Relaxed structures: MgGeO3

In MgGeO3, every O atom was replaced by S or Se. Each began in the structure of MgGeO3, and the atoms and the lattice relaxed within its symmetry.

MgGeS3 (R-3), relaxed in HSE06 (our DFT code):
{"group": "R-3", "cell": {"a": 6.171, "c": 17.172}, "sites": [["Ge", "6c", 0, 0, 0.3431], ["Mg", "6c", 0, 0, 0.1428], ["S", "18f", 0.0196, 0.3761, 0.9207]]}

MgGeS3 (R-3), relaxed in r2SCAN (our DFT code):
{"group": "R-3", "cell": {"a": 6.191, "c": 17.204}, "sites": [["Ge", "6c", 0, 0, 0.343], ["Mg", "6c", 0, 0, 0.1434], ["S", "18f", 0.0193, 0.6445, 0.9202]]}

MgGeS3 (R-3), relaxed in LDA (VASP):
{"group": "R-3", "cell": {"a": 6.142, "c": 16.935}, "sites": [["Ge", "6c", 0, 0, 0.3445], ["Mg", "6c", 0, 0, 0.1431], ["S", "18f", 0.0207, 0.3115, 0.2523]]}

MgGeSe3 (R-3), relaxed in HSE06 (our DFT code):
{"group": "R-3", "cell": {"a": 6.543, "c": 18.076}, "sites": [["Ge", "6c", 0, 0, 0.3433], ["Mg", "6c", 0, 0, 0.1425], ["Se", "18f", 0.0216, 0.3766, 0.9193]]}

MgGeSe3 (R-3), relaxed in LDA (VASP):
{"group": "R-3", "cell": {"a": 6.511, "c": 17.776}, "sites": [["Ge", "6c", 0, 0, 0.3449], ["Mg", "6c", 0, 0, 0.1421], ["Se", "18f", 0.0196, 0.7101, 0.2507]]}
